Relaxed structures from a DFT study of Sn on Ta's site in Ta3N5 (Cmcm)

They can include metastable forms and reference structures, such as a clean host or a free molecule. Learned potentials proposed many of the starting structures, and made any amorphous part.

A periodic cell (N50SnTa29, net moment 1 μB), relaxed in DD-RSH-CAM:
80
Lattice="0 -10.2616 0 0 0 10.2984 -9.6807 -5.1308 0" pbc="T T T"
Ta -7.729 -11.629 0.617
Ta -3.866 -11.628 0.613
Ta -9.676 -6.503 0.609
Ta -5.808 -6.501 0.614
Ta -1.941 -6.5 0.621
N 0 -7.103 0.744
N -5.802 -12.235 0.763
N -7.748 -7.104 0.767
N -3.879 -7.104 0.762
N -1.936 -1.973 0.768
N -7.745 -9.781 1.213
N -3.878 -9.779 1.217
N -0.003 -9.783 1.239
N -5.809 -4.648 1.216
N -1.937 -4.649 1.213
Ta -0.01 -8.235 2.546
N -7.743 -12.678 2.564
Ta -7.74 -8.267 2.563
Ta -3.883 -8.254 2.566
N -5.807 -7.58 2.56
N -1.942 -7.544 2.561
Ta -5.822 -3.123 2.57
Ta -1.96 -3.134 2.561
N -0.001 -2.455 2.563
N -3.878 -2.449 2.565
N -9.679 -14.994 3.779
N -7.756 -9.8 3.929
N -3.87 -9.788 3.928
N -5.808 -4.656 3.929
N -1.916 -4.668 3.928
N -5.804 -12.241 4.374
N -0.003 -7.176 4.398
N -7.729 -7.14 4.362
N -3.88 -7.111 4.368
N -1.95 -2.009 4.365
Ta -7.729 -11.651 4.534
Ta -3.863 -11.644 4.528
Ta -9.677 -6.612 4.508
Ta -5.811 -6.51 4.536
Ta -1.952 -6.519 4.532
Ta -7.726 -8.902 5.765
Ta -3.867 -8.902 5.754
Ta -5.808 -3.767 5.758
Ta -1.947 -3.771 5.76
N -7.683 -13.39 5.941
Sn 0.001 -8.849 5.892
N -9.675 -8.294 5.889
N -5.803 -8.275 5.918
N -1.993 -8.255 5.943
N -3.865 -3.148 5.917
N -9.676 -5.689 6.304
N -7.71 -10.74 6.366
N -3.855 -10.749 6.359
N -5.818 -5.616 6.362
N -1.976 -5.609 6.366
N -5.78 -12.935 7.738
Ta -7.686 -12.252 7.744
Ta -3.846 -12.265 7.719
N -7.748 -7.838 7.721
N -3.891 -7.811 7.747
Ta -9.671 -7.11 7.698
Ta -5.811 -7.136 7.722
Ta -1.97 -7.12 7.749
N -1.92 -2.698 7.719
N -9.679 -12.905 7.792
N -7.729 -10.729 9.081
N -3.863 -10.736 9.078
N -9.676 -5.588 9.072
N -5.806 -5.605 9.078
N -1.946 -5.596 9.082
N -7.726 -13.407 9.541
N -9.678 -8.258 9.539
N -5.817 -8.274 9.539
N -1.947 -8.276 9.545
N -3.859 -3.145 9.536
Ta -7.751 -8.876 9.674
Ta -3.885 -8.885 9.678
Ta -0.002 -8.858 9.656
Ta -5.799 -3.756 9.682
Ta -1.935 -3.744 9.676
